Relaxed structures: In2Ga2AlSb5

Biaxial strain was applied to In2Ga2AlSb5 in the (001) plane. Positive strain is tensile. Indices refer to the conventional cell of the ordered crystal (Imm2). The atoms and the rest of the lattice relaxed, so that the only stress is the imposed one.

In2Ga2AlSb5 (Imm2), -3% biaxial strain in the (001) plane, relaxed in PBE (VASP):
{"group": "Imm2", "cell": {"a": 4.387, "b": 21.886, "c": 6.554}, "sites": [["Al", "2a", 0, 0, 0.9968], ["Ga", "4d", 0, 0.2008, 0.0014], ["In", "4d", 0, 0.3971, 0.0002], ["Sb", "2b", 0, 0.5, 0.262], ["Sb", "4d", 0, 0.1, 0.2301], ["Sb", "4d", 0, 0.2944, 0.2639]]}

In2Ga2AlSb5 (Imm2), -1.5% biaxial strain in the (001) plane, relaxed in PBE (VASP):
{"group": "Imm2", "cell": {"a": 4.455, "b": 22.224, "c": 6.465}, "sites": [["Al", "2a", 0, 0, 0.997], ["Ga", "4d", 0, 0.2009, 0.0013], ["In", "4d", 0, 0.3972, 0.0001], ["Sb", "2b", 0, 0.5, 0.2624], ["Sb", "4d", 0, 0.1001, 0.23], ["Sb", "4d", 0, 0.2945, 0.2638]]}

In2Ga2AlSb5 (Imm2), +1.5% biaxial strain in the (001) plane, relaxed in PBE (VASP):
{"group": "Imm2", "cell": {"a": 4.591, "b": 22.901, "c": 6.282}, "sites": [["Al", "2a", 0, 0, 0.0028], ["Ga", "4d", 0, 0.2007, 0.9987], ["In", "4d", 0, 0.3974, 0.0002], ["Sb", "2b", 0, 0.5, 0.7369], ["Sb", "4d", 0, 0.1001, 0.77], ["Sb", "4d", 0, 0.2947, 0.7362]]}

In2Ga2AlSb5 (Imm2), +3% biaxial strain in the (001) plane, relaxed in PBE (VASP):
{"group": "Imm2", "cell": {"a": 4.659, "b": 23.239, "c": 6.188}, "sites": [["Al", "2a", 0, 0, 0.9973], ["Ga", "4d", 0, 0.2006, 0.0012], ["In", "4d", 0, 0.3974, 0.9997], ["Sb", "2b", 0, 0.5, 0.2635], ["Sb", "4d", 0, 0.1001, 0.2299], ["Sb", "4d", 0, 0.2947, 0.2638]]}

In2Ga2AlSb5 (Imm2), +3% biaxial strain in the (001) plane, other dimensions held, relaxed in PBE (VASP):
{"group": "Imm2", "cell": {"a": 4.659, "b": 23.239, "c": 6.376}, "sites": [["Al", "2a", 0, 0, 0.9977], ["Ga", "4d", 0, 0.2008, 0.0014], ["In", "4d", 0, 0.3976, 0.9994], ["Sb", "2b", 0, 0.5, 0.2637], ["Sb", "4d", 0, 0.1001, 0.2305], ["Sb", "4d", 0, 0.2949, 0.263]]}
